Relaxed structures: CaNiCN

In CaNiCN, one N atom in 8 was replaced by B or O. All runs used one cell of 32 atoms, in which the atoms and the lattice relaxed.

CaNiCN (P4/nmm), relaxed in PBEsol:
{"group": "P4/nmm", "origin": 2, "cell": {"a": 3.424, "c": 7.358}, "sites": [["C", "2c", 0.25, 0.25, 0.8407], ["Ca", "2c", 0.25, 0.25, 0.3361], ["N", "2c", 0.25, 0.25, 0.6605], ["Ni", "2a", 0.25, 0.75, 0]]}

CaNiCN (P4/nmm), relaxed in HSE06:
{"group": "P4/nmm", "origin": 2, "cell": {"a": 3.445, "c": 7.397}, "sites": [["C", "2c", 0.25, 0.25, 0.8389], ["Ca", "2c", 0.25, 0.25, 0.3351], ["N", "2c", 0.25, 0.25, 0.6619], ["Ni", "2a", 0.25, 0.75, 0]]}

B substituting for N in CaNiCN (P4/nmm), 1 in 8, relaxed in r2SCAN:
{"group": "I4mm", "cell": {"a": 6.954, "c": 14.877}, "sites": [["B", "2a", 0, 0, 0.3376], ["C", "2a", 0, 0, 0.4327], ["C", "2a", 0, 0, 0.9192], ["C", "4b", 0, 0.5, 0.4203], ["C", "8c", 0.2484, 0.2484, 0.0785], ["Ca", "2a", 0, 0, 0.1611], ["Ca", "2a", 0, 0, 0.6653], ["Ca", "4b", 0, 0.5, 0.1685], ["Ca", "8c", 0.2439, 0.2439, 0.8314], ["N", "2a", 0, 0, 0.8291], ["N", "4b", 0, 0.5, 0.3317], ["N", "8c", 0.2479, 0.2479, 0.6672], ["Ni", "8d", 0, 0.2513, 0.9985], ["Ni", "8d", 0, 0.2535, 0.5028]]}

B substituting for N in CaNiCN (P4/nmm), 1 in 8, relaxed in PBEsol:
{"group": "I4mm", "cell": {"a": 6.919, "c": 14.734}, "sites": [["B", "2a", 0, 0, 0.3372], ["C", "2a", 0, 0, 0.4341], ["C", "2a", 0, 0, 0.9195], ["C", "4b", 0, 0.5, 0.4213], ["C", "8c", 0.2478, 0.2478, 0.0779], ["Ca", "2a", 0, 0, 0.1614], ["Ca", "2a", 0, 0, 0.6652], ["Ca", "4b", 0, 0.5, 0.1684], ["Ca", "8c", 0.2442, 0.2442, 0.8312], ["N", "2a", 0, 0, 0.8286], ["N", "4b", 0, 0.5, 0.3317], ["N", "8c", 0.2478, 0.2478, 0.6676], ["Ni", "8d", 0, 0.2505, 0.9988], ["Ni", "8d", 0, 0.2536, 0.5023]]}

B substituting for N in CaNiCN (P4/nmm), 1 in 8, relaxed in HSE06:
{"group": "I4mm", "cell": {"a": 6.968, "c": 14.83}, "sites": [["B", "2a", 0, 0, 0.3404], ["C", "2a", 0, 0, 0.4352], ["C", "2a", 0, 0, 0.9173], ["C", "4b", 0, 0.5, 0.4195], ["C", "8c", 0.2452, 0.2452, 0.0784], ["Ca", "2a", 0, 0, 0.1611], ["Ca", "2a", 0, 0, 0.6649], ["Ca", "4b", 0, 0.5, 0.1686], ["Ca", "8c", 0.2435, 0.2435, 0.8324], ["N", "2a", 0, 0, 0.8277], ["N", "4b", 0, 0.5, 0.3318], ["N", "8c", 0.2474, 0.2474, 0.6661], ["Ni", "8d", 0, 0.2518, 0.9984], ["Ni", "8d", 0, 0.2536, 0.5031]]}

O substituting for N in CaNiCN (P4/nmm), 1 in 8, relaxed in r2SCAN:
{"group": "I4mm", "cell": {"a": 6.875, "c": 14.814}, "sites": [["C", "2a", 0, 0, 0.4259], ["C", "2a", 0, 0, 0.9201], ["C", "4b", 0, 0.5, 0.4196], ["C", "8c", 0.2493, 0.2493, 0.0806], ["Ca", "2a", 0, 0, 0.1654], ["Ca", "2a", 0, 0, 0.6682], ["Ca", "4b", 0, 0.5, 0.1672], ["Ca", "8c", 0.2485, 0.2485, 0.333], ["N", "2a", 0, 0, 0.8307], ["N", "4b", 0, 0.5, 0.3298], ["N", "8c", 0.2495, 0.2495, 0.1701], ["Ni", "8d", 0, 0.2493, 0.4985], ["Ni", "8d", 0, 0.2503, 0.0002], ["O", "2a", 0, 0, 0.3272]]}

O substituting for N in CaNiCN (P4/nmm), 1 in 8, relaxed in PBEsol:
{"group": "I4mm", "cell": {"a": 6.84, "c": 14.688}, "sites": [["C", "2a", 0, 0, 0.4258], ["C", "2a", 0, 0, 0.9206], ["C", "4b", 0, 0.5, 0.4201], ["C", "8c", 0.2493, 0.2493, 0.08], ["Ca", "2a", 0, 0, 0.1656], ["Ca", "2a", 0, 0, 0.6683], ["Ca", "4b", 0, 0.5, 0.1673], ["Ca", "8c", 0.2492, 0.2492, 0.3327], ["N", "2a", 0, 0, 0.8303], ["N", "4b", 0, 0.5, 0.3294], ["N", "8c", 0.2494, 0.2494, 0.1704], ["Ni", "8d", 0, 0.2493, 0.4986], ["Ni", "8d", 0, 0.2503, 0.0002], ["O", "2a", 0, 0, 0.328]]}

O substituting for N in CaNiCN (P4/nmm), 1 in 8, relaxed in HSE06:
{"group": "I4mm", "cell": {"a": 6.879, "c": 14.779}, "sites": [["C", "2a", 0, 0, 0.4245], ["C", "2a", 0, 0, 0.9199], ["C", "4b", 0, 0.5, 0.4194], ["C", "8c", 0.2494, 0.2494, 0.0812], ["Ca", "2a", 0, 0, 0.1647], ["Ca", "2a", 0, 0, 0.6677], ["Ca", "4b", 0, 0.5, 0.1668], ["Ca", "8c", 0.2481, 0.2481, 0.3336], ["N", "2a", 0, 0, 0.8316], ["N", "4b", 0, 0.5, 0.3302], ["N", "8c", 0.2497, 0.2497, 0.1697], ["Ni", "8d", 0, 0.2491, 0.4981], ["Ni", "8d", 0, 0.2505, 0.0004], ["O", "2a", 0, 0, 0.3272]]}
